Crystal record: TiVMoGa4 (I-4m2)

This crystal was built from ZrV2Ga4 (I4/mmm) by replacing 50% of the V by Mo in an ordered pattern, then replacing Zr by Ti.

Method
r2SCAN: meta-GGA DFT (our DFT code), gave the structure
HSE06: hybrid DFT (our DFT code), relaxed for itself
LDA+SOC: plane-wave DFT (our DFT code), relaxed for itself
PET-OMAD-S: machine-learned potential, relaxed for itself

Computing times, on virtual CPUs of a shared Intel Xeon server
Method | k-points | One run
r2SCAN (our DFT code) | 10×10×10 | 2.4 min on 1 CPU
r2SCAN (VASP) | 10×10×10 | not given
LDA+SOC (our DFT code) | 10×10×10 | 2.4 min on 4 CPUs
MS0 (VASP) | 10×10×10 | not given
r2SCAN+SOC (our DFT code) | 10×10×10 | 3.2 min on 6 CPUs
HSE06 (our DFT code) | 8×8×8 | 2.4 min on 8 CPUs
PET-OMAD-S | n/a | under 1 s on 1 CPU
One run is the wall time to compute the 7-atom cell from scratch, at fixed geometry with those k-points, plus any analysis of its bands, orbitals and charges, which differs between methods.

HSE06 tends to make a metal's bands too wide and its moments too large, so a GGA is often nearer to measurement. The density of states is a broadened average over interpolated bands, and can be 20% or more from the value at the Fermi level itself.

Structure
The crystal is tetragonal (I-4m2). Its primitive cell in POSCAR format:
TiVMoGa4
1.0
-3.1896 3.1896 2.6061
3.1896 -3.1896 2.6061
3.1896 3.1896 -2.6061
Mo V Ga Ti
1 1 4 1
Direct
0.75 0.25 0.5
0.25 0.75 0.5
0.2998 0.2998 0.5995
0.7002 0.7002 0.4005
0.2998 0.7002 0
0.7002 0.2998 0
0 0 0

Properties
Formation energy (eV/atom): r2SCAN gives −0.302, HSE06 gives −0.305, LDA+SOC gives −0.314, PET-OMAD-S gives −0.306
Volume per atom (Å³): r2SCAN gives 15.15, HSE06 gives 15.12, LDA+SOC gives 14.51, PET-OMAD-S gives 14.93
Bulk modulus (GPa): PET-OMAD-S gives 141
Density of states at E_F (states/eV per atom): r2SCAN gives 0.60, HSE06 gives 0.44, LDA+SOC gives 0.63

It has no band gap in r2SCAN, and the states at the Fermi level are mainly Ti d, V d and Mo d. It has none in HSE06 either.

Stability
At 0 K, PET-OMAD-S finds no imaginary vibration in a supercell of 56 atoms.